Computed properties of TiTaN (P3m1)

TiTaN was derived from TiWN (P3m1; itself made from Nb2N by substitution) by replacing W by Ta.

The geometry is from PBEsol (420 eV cutoff) under symmetry constraints. Values from the machine-learned potential PET-OMat-S follow a separate relaxation.

Computing times, on virtual CPUs of a shared Intel Xeon (Granite Rapids) server
Method | k-points | One run
PBEsol | 14×14×8 | 29 s on 1 CPU
r2SCAN | 14×14×8 | 2.3 min on 1 CPU
PET-OMat-S | n/a | under 1 s on 1 CPU
One run is the wall time to compute the 3-atom cell from scratch, at fixed geometry with those k-points, plus any analysis of its bands, orbitals and charges, which differs between methods.

The plasma energy is the unscreened one, from the bands' slopes on the Fermi surface, which was sampled on a fine grid of its own, and not on the k-mesh. It is not the plasmon's energy, which is shifted by transitions between bands. Among metals that have been measured, Drude fits to optical data mostly come within 10% of such values for simple and noble metals. They are up to about 40% lower for transition metals and their compounds, and lower still for strongly correlated ones. The mean over directions is a root mean square. Spin-orbit coupling can matter with Ta: in tests on metals with 5d elements, it lowered the plasma energy by 5% typically and 17% at most. The resistivity is only the part that phonons cause in a perfect, ordered crystal, by the Boltzmann equation with harmonic phonons and no thermal expansion. In tests, half of 39 compounds measured 1.2 to 2 times PBEsol's, in part from their defects. A third measured more, carbides often several times as much, and a few somewhat less. Spin-orbit coupling is left out, and can matter with Ta: in tests with Ta, W, Re, Ir and Pt, leaving it out put the resistivity 4 to 36% low. The mean over directions is the inverse of the mean conductivity, and is near a polycrystal's value.

The crystal is trigonal (P3m1). Its primitive cell in extended XYZ format, in Å:
3
Lattice="3.0151 0 0 -1.5075 2.6111 0 0 0 4.7974" pbc="T T T"
N 0 0 2.444
Ti 0 1.741 3.585
Ta 1.508 0.87 1.168

At 0 K, PBEsol finds no imaginary vibration in a supercell of 81 atoms.

Formation energy (eV/atom): PBEsol gives −1.257, PET-OMat-S gives −1.157
Volume per atom (Å³): PBEsol gives 12.59, PET-OMat-S gives 12.96
Resistivity from phonons at 300 K (mean over directions), in μΩ cm: PBEsol gives 20.8
Drude plasma energy (mean over directions), in eV: PBEsol gives 3.16

It has no band gap in PBEsol, and the states at the Fermi level are mainly Ti d and Ta d.